Computed properties of YGa2BN4 (Pm)

YGa2BN4 was derived from ScAl2BN4 (Pm; itself made from AlN by substitution) by replacing Al by Ga, then replacing Sc by Y.

We optimised the atoms and lattice with plane-wave PBE in VASP, keeping the symmetry. We then ran the hybrid r2SCAN0 (VASP) and mBJ (VASP) on the result. For comparison we relaxed it with the machine-learned potential PET-OMAD-S.

Computing times, on virtual CPUs of a shared server
Method | k-points | One run
PBE (VASP) | 5×8×5 | 5.6 min on 1 CPU
mBJ (VASP) | 5×8×5 | 11 min on 1 CPU
r2SCAN0 (VASP) | 3×5×3 | 18 min on 6 CPUs
PET-OMAD-S | n/a | under 1 s on 1 CPU
One run is the wall time to compute the 8-atom cell from scratch, at fixed geometry with those k-points, plus any analysis of its bands, orbitals and charges, which differs between methods.

A machine-learned potential finds that this structure, once disturbed, distorts and gains at least 205 meV per atom. The r2SCAN0 k-mesh misses a band edge, which was reached by a step of 0.29 eV along the PBE bands.

Property | Method and value
Band gap (eV) | PBE gives 0.95, r2SCAN0 gives 3.13, mBJ gives 2.14
Formation energy (eV/atom) | PBE gives −0.580, PET-OMAD-S gives −0.728
Volume per atom (Å³) | PBE gives 11.46, PET-OMAD-S gives 11.11
Harmonic-mean electron mass (m_e) | PBE gives 0.227, mBJ gives 0.313
Harmonic-mean hole mass (m_e) | PBE gives 1.27, mBJ gives 1.24

In PBE the gap is indirect; the valence edge is mainly N p.

At 0 K, PET-OMAD-S finds it unstable, with imaginary vibration at the zone centre (down to 440i cm⁻¹).

The crystal is monoclinic (Pm). Its primitive cell in POSCAR format:
YGa2BN4
1.0
4.9353 0 -0.0046
0 3.1982 0
-0.0053 0 5.8103
B N Ga Y
1 4 2 1
Direct
0.9982 0 0.1487
0.1078 0 0.9078
0.5577 0.5 0.6621
0.1105 0.5 0.2797
0.6782 0 0.1672
0.5001 0 0.8599
0.5053 0.5 0.3119
0.0222 0.5 0.6628

Y has 5 N at 2.18 to 2.64 Å; Ga has 4 N at 1.96 to 2.05 Å; B has 4 N at 1.50 to 1.86 Å.